Relaxed structures: Sr2TiSnO6

One point defect at a time was put into Sr2TiSnO6: O vacancy (6-fold site); Sr vacancy. The perfect cell has 30 atoms. Its lattice was held, and the atoms relaxed.

A neutral O vacancy (6-fold site) in Sr2TiSnO6 (I4/m), 30-atom cell, relaxed in PBEsol (VASP):
29
Lattice="0 -5.5848 0 -5.5848 0 0 2.7924 -2.7924 -12.0444" pbc="T T T"
Sn 0 -5.585 -11.994
Ti -2.792 -2.792 -11.916
O -2.792 -2.792 -10.072
O 0 -5.585 -9.996
Sr -2.792 -5.585 -9.949
Sr 0 -2.792 -9.949
O -1.1 -7.175 -8.061
O 1.59 -6.685 -8.061
O -1.59 -4.485 -8.061
O 1.1 -3.995 -8.061
Ti 0 -5.585 -8.021
Sn -2.792 -2.792 -7.698
Sr -2.792 -5.585 -6.052
O 0 -5.585 -6.07
Sr 0 -2.792 -6.052
O -3.918 -4.336 -4.13
O -1.249 -3.918 -4.13
O -4.336 -1.666 -4.13
O -1.666 -1.249 -4.13
Sn 0 -5.585 -4.045
Ti -2.792 -2.792 -3.897
O -2.792 -2.792 -2.06
Sr -2.792 -5.585 -1.951
O 0 -5.585 -2.04
Sr 0 -2.792 -1.951
O -1.586 -4.447 -0.042
O -4.447 -3.998 -0.042
O -1.138 -1.586 -0.042
O -3.998 -1.138 -0.042

A neutral Sr vacancy in Sr2TiSnO6 (I4/m), 30-atom cell, spin-polarized, relaxed in PBEsol (VASP):
{"group": "I-4", "cell": {"a": 5.585, "c": 24.089}, "sites": [["O", "4f", 0, 0.5, 0.1688], ["O", "4f", 0, 0.5, 0.5031], ["O", "4f", 0, 0.5, 0.6657], ["O", "8g", 0.1994, 0.2136, 0.2509], ["O", "8g", 0.2251, 0.2372, 0.9136], ["O", "8g", 0.2392, 0.2522, 0.588], ["Sn", "2d", 0, 0.5, 0.75], ["Sn", "4f", 0, 0.5, 0.0812], ["Sr", "2a", 0, 0, 0], ["Sr", "4e", 0, 0, 0.1659], ["Sr", "4e", 0, 0, 0.3371], ["Ti", "2c", 0, 0.5, 0.25], ["Ti", "4f", 0, 0.5, 0.5801]]}
